Magnetic moments of ZnMnO3 (R-3)

The starting structure is Materials Project mp-754318.

VASP relaxed the atoms and the lattice in PBE+U, with PBE PAW potentials (O, Mn_pv, Zn), a 520 eV cutoff, Gaussian smearing of 0.05 eV, U = 3.9 eV on Mn d and 6×6×6 k-points along the computed cell's own vectors. r2SCAN was run once at that geometry, with no U, from the same starting spins. The spins are collinear and spin–orbit coupling is left out, so no moment has an orbital part. An atom's moment is the part within a sphere round it, so the atoms' moments needn't add up to the cell's. In a test, such moments on V to Ni lay typically 0.2 to 0.4 μB from measured ordered moments. In a test, a search of spin orders like the one below ended with antiparallel spins for three in four known antiferromagnets, and with parallel ones for seven in eight ferromagnets.

Computing times, on virtual CPUs of a shared Intel Xeon server
Method | k-points | Work | Runs | Total CPU time
PBE+U (VASP) | 6×6×6 | 1 cell of 10 atoms, relaxed | 5 | 48 min
r2SCAN (VASP) | 6×6×6 | 1 cell of 10 atoms, fixed geometry | 1 | 19 min
A total includes any relaxation, mostly from another method's geometry, and further runs for band edges, spin states, other properties or references, whose cells and meshes can differ.

The PBE+U formation energy is against the pure elements, each relaxed by the same method but with no U on Mn. It includes the fitted corrections of Wang et al. (2021) that the Materials Project uses: −0.687 eV for each O and −1.668 eV for each Mn. In a test on known compounds, such values lay typically 0.05 eV per atom from measured enthalpies, and over 0.18 in one case of ten. It doesn't show whether the crystal is stable against other compounds.

The crystal is trigonal (R-3). Its 10-atom cell in JSON:
{"lattice_angstrom": [[2.5235, 1.4569, 4.6541], [-2.5235, 1.4569, 4.6541], [0.0, -2.9139, 4.6541]], "species": ["O", "O", "O", "O", "O", "O", "Mn", "Mn", "Zn", "Zn"], "fractional": [[0.2822, 0.9389, 0.5474], [0.9389, 0.5474, 0.2822], [0.5474, 0.2822, 0.9389], [0.4526, 0.7178, 0.0611], [0.0611, 0.4526, 0.7178], [0.7178, 0.0611, 0.4526], [0.6593, 0.6593, 0.6593], [0.3407, 0.3407, 0.3407], [0.8673, 0.8673, 0.8673], [0.1327, 0.1327, 0.1327]]}

Spin moments in μB, in the same order of atoms:
PBE+U: −0.07 −0.07 −0.07 −0.07 −0.07 −0.07 3.17 3.17 0.01 0.01
r2SCAN: 0.00 0.00 0.00 0.00 0.00 0.00 2.92 2.92 0.02 0.02

Property | Method and value
Net spin moment of the 10-atom cell | PBE+U gives 6.00 μB, r2SCAN gives 6.00 μB
Formation energy | PBE+U gives −1.813 eV/atom
Volume | PBE+U gives 10.27 Å³ per atom

In PBE+U the state given has parallel spins, and a gap at the computed k-points. Its spins started with sizes of 5 μB on Mn. The crystal was first relaxed from a start with parallel spins, and two other patterns of signs were then tried at that geometry. The first state is the one given. The nearest other had antiparallel spins that cancel, and lay 9 meV per atom of Mn above it. So small a difference leaves the true order open. The relaxation kept the symmetry of the atoms and their starting spins. Any distortions of under 0.02 Å were then averaged out.

The measured lattice constant a is 4.9608 Å at 295 K (Ni et al., 2020; one of 2 reports), while PBE+U gives 5.047 Å. The measured lattice constant c is 13.785 Å (Haraguchi et al., 2019; one of 2 reports), while PBE+U gives 13.962 Å.